Relaxed structures: Hf3Fe2Ni

A uniaxial stress strained Hf3Fe2Ni along [100]. Positive strain is tensile. The atoms and the rest of the lattice relaxed, so that the only stress is the imposed one.

Hf3Fe2Ni (P4/mmm), relaxed in BLYP (VASP):
{"group": "P4/mmm", "cell": {"a": 3.153, "c": 9.776}, "sites": [["Fe", "2h", 0.5, 0.5, 0.1651], ["Hf", "1a", 0, 0, 0], ["Hf", "2g", 0, 0, 0.3284], ["Ni", "1d", 0.5, 0.5, 0.5]]}

Hf3Fe2Ni (P4/mmm), relaxed in OFR2 (VASP):
{"group": "P4/mmm", "cell": {"a": 3.086, "c": 9.499}, "sites": [["Fe", "2h", 0.5, 0.5, 0.1652], ["Hf", "1a", 0, 0, 0], ["Hf", "2g", 0, 0, 0.3297], ["Ni", "1d", 0.5, 0.5, 0.5]]}

Hf3Fe2Ni (P4/mmm), relaxed in WC (SIESTA):
{"group": "P4/mmm", "cell": {"a": 3.08, "c": 9.481}, "sites": [["Fe", "2h", 0.5, 0.5, 0.1659], ["Hf", "1a", 0, 0, 0], ["Hf", "2g", 0, 0, 0.3299], ["Ni", "1d", 0.5, 0.5, 0.5]]}

Hf3Fe2Ni (P4/mmm), +1% uniaxial strain along [100], relaxed in r2SCAN (our DFT code):
{"group": "Pmmm", "cell": {"a": 3.106, "b": 3.141, "c": 9.522}, "sites": [["Fe", "2t", 0.5, 0.5, 0.1655], ["Hf", "1a", 0, 0, 0], ["Hf", "2q", 0, 0, 0.3303], ["Ni", "1h", 0.5, 0.5, 0.5]]}

Hf3Fe2Ni (P4/mmm), +1% uniaxial strain along [100], relaxed in PBEsol (our DFT code):
{"group": "Pmmm", "cell": {"a": 3.078, "b": 3.115, "c": 9.476}, "sites": [["Fe", "2t", 0.5, 0.5, 0.1655], ["Hf", "1a", 0, 0, 0], ["Hf", "2q", 0, 0, 0.3296], ["Ni", "1h", 0.5, 0.5, 0.5]]}

Hf3Fe2Ni (P4/mmm), +1% uniaxial strain along [100], relaxed in OFR2 (VASP):
{"group": "Pmmm", "cell": {"a": 3.081, "b": 3.117, "c": 9.463}, "sites": [["Fe", "2t", 0.5, 0.5, 0.1654], ["Hf", "1a", 0, 0, 0], ["Hf", "2q", 0, 0, 0.33], ["Ni", "1h", 0.5, 0.5, 0.5]]}

Hf3Fe2Ni (P4/mmm), +1% uniaxial strain along [100], relaxed in HSE06 (our DFT code):
{"group": "Pmmm", "cell": {"a": 3.108, "b": 3.14, "c": 9.613}, "sites": [["Fe", "2t", 0.5, 0.5, 0.1638], ["Hf", "1a", 0, 0, 0], ["Hf", "2q", 0, 0, 0.3284], ["Ni", "1h", 0.5, 0.5, 0.5]]}

Hf3Fe2Ni (P4/mmm), +1% uniaxial strain along [100], relaxed in WC (SIESTA):
{"group": "Pmmm", "cell": {"a": 3.076, "b": 3.111, "c": 9.439}, "sites": [["Fe", "2t", 0.5, 0.5, 0.1662], ["Hf", "1a", 0, 0, 0], ["Hf", "2q", 0, 0, 0.3301], ["Ni", "1h", 0.5, 0.5, 0.5]]}

Hf3Fe2Ni (P4/mmm), +2% uniaxial strain along [100], relaxed in r2SCAN (our DFT code):
{"group": "Pmmm", "cell": {"a": 3.102, "b": 3.173, "c": 9.48}, "sites": [["Fe", "2t", 0.5, 0.5, 0.1658], ["Hf", "1a", 0, 0, 0], ["Hf", "2q", 0, 0, 0.3307], ["Ni", "1h", 0.5, 0.5, 0.5]]}

Hf3Fe2Ni (P4/mmm), +2% uniaxial strain along [100], relaxed in PBEsol (our DFT code):
{"group": "Pmmm", "cell": {"a": 3.073, "b": 3.146, "c": 9.433}, "sites": [["Fe", "2t", 0.5, 0.5, 0.1657], ["Hf", "1a", 0, 0, 0], ["Hf", "2q", 0, 0, 0.3298], ["Ni", "1h", 0.5, 0.5, 0.5]]}

Hf3Fe2Ni (P4/mmm), +2% uniaxial strain along [100], relaxed in OFR2 (VASP):
{"group": "Pmmm", "cell": {"a": 3.076, "b": 3.148, "c": 9.424}, "sites": [["Fe", "2t", 0.5, 0.5, 0.1657], ["Hf", "1a", 0, 0, 0], ["Hf", "2q", 0, 0, 0.3303], ["Ni", "1h", 0.5, 0.5, 0.5]]}

Hf3Fe2Ni (P4/mmm), +2% uniaxial strain along [100], relaxed in HSE06 (our DFT code):
{"group": "Pmmm", "cell": {"a": 3.107, "b": 3.172, "c": 9.567}, "sites": [["Fe", "2t", 0.5, 0.5, 0.1642], ["Hf", "1a", 0, 0, 0], ["Hf", "2q", 0, 0, 0.3291], ["Ni", "1h", 0.5, 0.5, 0.5]]}

Hf3Fe2Ni (P4/mmm), +2% uniaxial strain along [100], relaxed in WC (SIESTA):
{"group": "Pmmm", "cell": {"a": 3.071, "b": 3.142, "c": 9.396}, "sites": [["Fe", "2t", 0.5, 0.5, 0.1664], ["Hf", "1a", 0, 0, 0], ["Hf", "2q", 0, 0, 0.3303], ["Ni", "1h", 0.5, 0.5, 0.5]]}

Hf3Fe2Ni (P4/mmm), +3% uniaxial strain along [100], relaxed in r2SCAN (our DFT code):
{"group": "Pmmm", "cell": {"a": 3.099, "b": 3.204, "c": 9.434}, "sites": [["Fe", "2t", 0.5, 0.5, 0.1661], ["Hf", "1a", 0, 0, 0], ["Hf", "2q", 0, 0, 0.3312], ["Ni", "1h", 0.5, 0.5, 0.5]]}

Hf3Fe2Ni (P4/mmm), +3% uniaxial strain along [100], relaxed in PBEsol (our DFT code):
{"group": "Pmmm", "cell": {"a": 3.069, "b": 3.177, "c": 9.384}, "sites": [["Fe", "2t", 0.5, 0.5, 0.1661], ["Hf", "1a", 0, 0, 0], ["Hf", "2q", 0, 0, 0.33], ["Ni", "1h", 0.5, 0.5, 0.5]]}

Hf3Fe2Ni (P4/mmm), +3% uniaxial strain along [100], relaxed in BLYP (VASP):
{"group": "Pmmm", "cell": {"a": 3.136, "b": 3.248, "c": 9.653}, "sites": [["Fe", "2t", 0.5, 0.5, 0.1659], ["Hf", "1a", 0, 0, 0], ["Hf", "2q", 0, 0, 0.3291], ["Ni", "1h", 0.5, 0.5, 0.5]]}

Hf3Fe2Ni (P4/mmm), +3% uniaxial strain along [100], relaxed in OFR2 (VASP):
{"group": "Pmmm", "cell": {"a": 3.072, "b": 3.179, "c": 9.379}, "sites": [["Fe", "2t", 0.5, 0.5, 0.166], ["Hf", "1a", 0, 0, 0], ["Hf", "2q", 0, 0, 0.3306], ["Ni", "1h", 0.5, 0.5, 0.5]]}

Hf3Fe2Ni (P4/mmm), +3% uniaxial strain along [100], relaxed in WC (SIESTA):
{"group": "Pmmm", "cell": {"a": 3.066, "b": 3.173, "c": 9.348}, "sites": [["Fe", "2t", 0.5, 0.5, 0.1668], ["Hf", "1a", 0, 0, 0], ["Hf", "2q", 0, 0, 0.3306], ["Ni", "1h", 0.5, 0.5, 0.5]]}

Hf3Fe2Ni (P4/mmm), +3% uniaxial strain along [100], other dimensions held, relaxed in r2SCAN (our DFT code):
{"group": "Pmmm", "cell": {"a": 3.11, "b": 3.204, "c": 9.559}, "sites": [["Fe", "2t", 0.5, 0.5, 0.1657], ["Hf", "1a", 0, 0, 0], ["Hf", "2q", 0, 0, 0.3305], ["Ni", "1h", 0.5, 0.5, 0.5]]}

Hf3Fe2Ni (P4/mmm), +3% uniaxial strain along [100], other dimensions held, relaxed in PBEsol (our DFT code):
{"group": "Pmmm", "cell": {"a": 3.084, "b": 3.177, "c": 9.514}, "sites": [["Fe", "2t", 0.5, 0.5, 0.1657], ["Hf", "1a", 0, 0, 0], ["Hf", "2q", 0, 0, 0.3295], ["Ni", "1h", 0.5, 0.5, 0.5]]}

Hf3Fe2Ni (P4/mmm), +3% uniaxial strain along [100], other dimensions held, relaxed in OFR2 (VASP):
{"group": "Pmmm", "cell": {"a": 3.086, "b": 3.179, "c": 9.499}, "sites": [["Fe", "2t", 0.5, 0.5, 0.1656], ["Hf", "1a", 0, 0, 0], ["Hf", "2q", 0, 0, 0.33], ["Ni", "1h", 0.5, 0.5, 0.5]]}

Hf3Fe2Ni (P4/mmm), +3% uniaxial strain along [100], other dimensions held, relaxed in HSE06 (our DFT code):
{"group": "Pmmm", "cell": {"a": 3.109, "b": 3.203, "c": 9.663}, "sites": [["Fe", "2t", 0.5, 0.5, 0.1639], ["Hf", "1a", 0, 0, 0], ["Hf", "2q", 0, 0, 0.3285], ["Ni", "1h", 0.5, 0.5, 0.5]]}

Hf3Fe2Ni (P4/mmm), +3% uniaxial strain along [100], other dimensions held, relaxed in WC (SIESTA):
{"group": "Pmmm", "cell": {"a": 3.08, "b": 3.173, "c": 9.481}, "sites": [["Fe", "2t", 0.5, 0.5, 0.1665], ["Hf", "1a", 0, 0, 0], ["Hf", "2q", 0, 0, 0.33], ["Ni", "1h", 0.5, 0.5, 0.5]]}
